Relaxed structures: HfSiO4

Biaxial strain was applied to HfSiO4 in the (001) plane. Positive strain is tensile. Indices refer to the conventional cell of the ordered crystal (F-43m). The atoms and the rest of the lattice relaxed, so that the only stress is the imposed one.

HfSiO4 (F-43m), -0.75% biaxial strain in the (001) plane, relaxed in PBE (VASP):
{"group": "I-4m2", "cell": {"a": 5.786, "c": 8.339}, "sites": [["Hf", "2b", 0, 0, 0.5], ["O", "8i", 0, 0.2707, 0.3639], ["Si", "2c", 0, 0.5, 0.25]]}

HfSiO4 (F-43m), -1.5% biaxial strain in the (001) plane, relaxed in PBE (VASP):
{"group": "I-4m2", "cell": {"a": 5.742, "c": 8.433}, "sites": [["Hf", "2b", 0, 0, 0.5], ["O", "8i", 0, 0.2701, 0.3634], ["Si", "2c", 0, 0.5, 0.25]]}

HfSiO4 (F-43m), -2.25% biaxial strain in the (001) plane, relaxed in PBE (VASP):
{"group": "I-4m2", "cell": {"a": 5.699, "c": 8.525}, "sites": [["Hf", "2b", 0, 0, 0.5], ["O", "8i", 0, 0.2696, 0.3629], ["Si", "2c", 0, 0.5, 0.25]]}

HfSiO4 (F-43m), -2.25% biaxial strain in the (001) plane, other dimensions held, relaxed in PBE (VASP):
{"group": "I-4m2", "cell": {"a": 5.699, "c": 8.244}, "sites": [["Hf", "2b", 0, 0, 0.5], ["O", "8i", 0, 0.2704, 0.3637], ["Si", "2c", 0, 0.5, 0.25]]}
